Relaxed structures: AlB2

In AlB2, a fraction x of the Al atoms was replaced by Ta. Every composition used one cell of 9 atoms with 3 of these sites, and the atoms and the lattice relaxed.

TaAl2B6 (R-3m), relaxed in PBE (ABINIT):
{"group": "R-3m", "cell": {"a": 5.188, "c": 10.26}, "sites": [["Al", "6c", 0, 0, 0.3357], ["B", "18g", 0, 0.3329, 0.5], ["Ta", "3a", 0, 0, 0]]}

Ta2AlB6 (R-3m), relaxed in PBE (ABINIT):
{"group": "R-3m", "cell": {"a": 5.25, "c": 10.219}, "sites": [["Al", "3a", 0, 0, 0], ["B", "18g", 0, 0.3356, 0.5], ["Ta", "6c", 0, 0, 0.333]]}
